Relaxed structures: InCu7O4

In InCu7O4, every Cu atom was replaced by Li, Na, Ag or Au. Each began in the structure of InCu7O4, and the atoms and the lattice relaxed within its symmetry.

InCu7O4 (C2/m), relaxed in PBE:
{"group": "C2/m", "cell": {"a": 6.415, "b": 6.056, "c": 9.219, "beta": 99.35}, "sites": [["Cu", "2a", 0, 0, 0], ["Cu", "2b", 0, 0.5, 0], ["Cu", "2c", 0, 0, 0.5], ["Cu", "8j", 0.2119, 0.2446, 0.7783], ["In", "2d", 0, 0.5, 0.5], ["O", "4i", 0.2125, 0, 0.6599], ["O", "4i", 0.2248, 0.5, 0.8926]]}
